Relaxed structures: InGa3Se4

One point defect at a time was put into InGa3Se4: Ga vacancy (site 1 of 3); In interstitial. The perfect cell has 32 atoms. Its lattice was held, and the atoms relaxed.

A neutral Ga vacancy (site 1 of 3) in InGa3Se4 (P3m1), 32-atom cell, relaxed in PBE+D3(BJ):
31
Lattice="3.8323 0 6.6378 3.8323 0 -6.6378 0 16.0715 0" pbc="T T T"
Ga 4.041 14.946 -4.554
Ga 3.734 1.304 -4.42
Se 5.714 2.346 -3.304
Ga 5.693 6.626 -3.292
In 5.707 9.255 -3.299
Se 2.163 13.861 -3.346
Se 1.802 1.714 -2.904
Se 3.772 5.474 -2.183
Se 3.796 10.666 -2.196
Ga 2.264 15.568 -1.312
Ga 5.961 14.946 -1.229
Ga 5.691 1.304 -1.031
Se 0.427 14.136 -0.251
Se 3.975 13.861 -0.207
Se 3.412 1.714 -0.115
Ga 3.772 6.639 0.031
Ga 7.599 6.623 0.033
In 3.785 9.27 0.018
In 7.609 9.255 0.027
Se 7.428 2.479 0.132
Se 1.858 5.473 1.132
Se 5.678 5.472 1.142
Se 1.864 10.663 1.126
Se 5.7 10.678 1.13
Ga 4.019 14.718 2.1
Ga 3.752 1.108 2.254
Se 2.056 13.711 3.233
Ga 5.687 6.639 3.349
In 5.705 9.27 3.343
Se 3.777 5.473 4.455
Se 3.785 10.663 4.453

A neutral In interstitial in InGa3Se4 (P3m1), 32-atom cell, relaxed in PBE+D3(BJ):
{"group": "P3m1", "cell": {"a": 7.665, "c": 16.071}, "sites": [["Ga", "1a", 0, 0, 0.0564], ["Ga", "1a", 0, 0, 0.907], ["Ga", "1b", "1/3", "2/3", 0.4407], ["Ga", "3d", 0.0071, 0.5036, 0.913], ["Ga", "3d", 0.014, 0.507, 0.0639], ["Ga", "3d", 0.3421, 0.1711, 0.424], ["In", "1a", 0, 0, 0.2509], ["In", "1b", "1/3", "2/3", 0.6], ["In", "3d", 0.3379, 0.1689, 0.5855], ["Se", "1b", "1/3", "2/3", 0.145], ["Se", "1b", "1/3", "2/3", 0.8383], ["Se", "1c", "2/3", "1/3", 0.3461], ["Se", "1c", "2/3", "1/3", 0.6747], ["Se", "3d", 0.1607, 0.3215, 0.675], ["Se", "3d", 0.1743, 0.3487, 0.3597], ["Se", "3d", 0.3366, 0.1683, 0.1304], ["Se", "3d", 0.3385, 0.1692, 0.8439]]}
